Tetragonal Sc2Ir3PdSi4 from first principles

This crystal was built from La2Ir3PdSi4 (P-4m2) by replacing La by Sc.

How was it computed?
We optimised the atoms and lattice with plane-wave PBEsol, keeping the symmetry. For comparison we relaxed it with the hybrid HSE06, the machine-learned potential SevenNet-0 and the hybrid HSEsol.

Computing times, on virtual CPUs of a shared AMD EPYC server
Method | k-points | One run
PBEsol | 7×7×3 | 29 s on 1 CPU
r2SCAN | 7×7×3 | 21 s on 1 CPU
HSEsol | 7×7×3 | 82 s on 16 CPUs
HSE06 | 7×7×3 | 48 s on 16 CPUs
SevenNet-0 | n/a | under 1 s on 1 CPU
One run is the wall time to compute the 10-atom cell from scratch, at fixed geometry with those k-points, plus any analysis of its bands, orbitals and charges, which differs between methods.

HSE06 tends to make a metal's bands too wide and its moments too large, so a GGA is often nearer to measurement. HSEsol tends to make a metal's bands too wide and its moments too large, so a GGA is often nearer to measurement. HSEsol is HSE06's screened hybrid on PBEsol in place of PBE. The density of states is a broadened average over interpolated bands, and can be 20% or more from the value at the Fermi level itself.

Where are the atoms?
The crystal is tetragonal (P-4m2). Its primitive cell in extended XYZ format, in Å:
10
Lattice="3.9685 0 0 0 3.9685 0 0 0 9.9654" pbc="T T T"
Si 1.984 1.984 4.983
Si 0 0 4.983
Si 0 1.984 8.596
Si 1.984 0 1.37
Pd 1.984 1.984 0
Sc 0 1.984 2.557
Sc 1.984 0 7.408
Ir 0 0 0
Ir 0 1.984 6.299
Ir 1.984 0 3.666

What is known of its stability?
At 0 K, PBEsol finds no imaginary vibration at the zone centre, though SevenNet-0 finds a vibration that is very soft or unstable.

What does the calculation predict?
Property | PBEsol | HSE06 | SevenNet-0 | HSEsol
Formation energy (eV/atom) | −0.946 | −1.056 | −0.944 | n/a
Volume per atom (Å³) | 15.69 | 15.75 | 16.18 | 15.47
Bulk modulus (GPa) | 187 | n/a | 169 | n/a
Density of states at E_F (states/eV per atom) | 0.41 | 0.29 | n/a | 0.28
Shear modulus (GPa) | 53 | n/a | 14 | n/a
Debye temperature from elasticity (K) | 319 | n/a | 168 | n/a
Highest phonon at Γ (cm⁻¹) | 492 | n/a | 429 | n/a

It has no band gap in PBEsol, and the states at the Fermi level are mainly Sc d, Si p and Ir d. It has none in HSEsol or HSE06 either.